Relaxed structures: Cd2Au2O5

In Cd2Au2O5, every Cd atom was replaced by Cu, Zn or Hg. Each began in the structure of Cd2Au2O5, and the atoms and the lattice relaxed within its symmetry.

Zn2Au2O5 (P-3m1), held on the lattice of Cd2Au2O5, relaxed in PBE+D3(BJ) (VASP):
{"group": "P-3m1", "cell": {"a": 3.421, "c": 11.581}, "sites": [["Au", "2c", 0, 0, 0.3093], ["O", "1a", 0, 0, 0], ["O", "2d", "1/3", "2/3", 0.1913], ["O", "2d", "1/3", "2/3", 0.6254], ["Zn", "2d", "1/3", "2/3", 0.9018]]}
